Computed properties of La3VSb5 (P63/mcm)

This crystal was derived from La3TiSb5 (P63/mcm) by replacing Ti by V.

PBEsol: plane-wave DFT (VASP), gave the structure
PET-OMat-S: machine-learned potential, relaxed for itself
r2SCAN: meta-GGA DFT (VASP), at the PBEsol geometry

Computing times, on virtual CPUs of a shared Intel Xeon server
Method | k-points | One run
PBEsol (VASP) | 4×4×5 | not given
r2SCAN (VASP) | 4×4×5 | not given
PET-OMat-S | n/a | under 1 s on 1 CPU
PBEsol+DMFT (w2dynamics) | 6×4×4 | 18 min on 8 CPUs
One run is the wall time to compute the 18-atom cell from scratch, at fixed geometry with those k-points, plus any analysis of its bands, orbitals and charges, which differs between methods. DMFT's k-points and times are for primitive cells, which can have fewer atoms, and one run covers its bands and all the iterations of its loop.

In a related crystal, the density of states within 0.4 eV of E_F still moved on a denser k-mesh. The density of states is a broadened average over interpolated bands, and can be 20% or more from the value at the Fermi level itself. The spins were started parallel, and another order may lie lower.

data_La3VSb5
_symmetry_space_group_name_H-M 'P63/mcm'
_symmetry_Int_Tables_number 193
_cell_length_a 9.341
_cell_length_b 9.341
_cell_length_c 6.273
_cell_angle_alpha 90
_cell_angle_beta 90
_cell_angle_gamma 120
loop_
_atom_site_label
_atom_site_fract_x
_atom_site_fract_y
_atom_site_fract_z
V1 0 0 0
Sb1 0.3333 0.6667 0
Sb2 0 0.245 0.75
La1 0 0.3834 0.25

At 0 K, PET-OMat-S finds no imaginary vibration in a supercell of 36 atoms.

Property | PBEsol | PET-OMat-S | r2SCAN
Formation energy (eV/atom) | −0.893 | −0.863 | n/a
Spin moment per atom (μB) | 0.14 | n/a | 0.21
Volume per atom (Å³) | 26.33 | 27.54 | n/a
Bulk modulus (GPa) | n/a | 57 | n/a
Density of states within 0.4 eV of E_F (states/eV per atom) | 0.61 | n/a | 0.47

It has no band gap in PBEsol, and the states at the Fermi level are mainly V d and Sb p. Dynamical mean-field theory (PBEsol+DMFT in w2dynamics; U = 4.9 eV and J = 0.64 eV on V d; a static U of 2 eV on Sb p; no 4f states) describes the paramagnet at 600 K. Such results depend on U and J, and some true Mott insulators stay metals. The paramagnet is a metal whose quasiparticles are damped, so its mass enhancement is rough. It has a mass enhancement of 2.9 and unscreened d moments of up to 1.9 μB.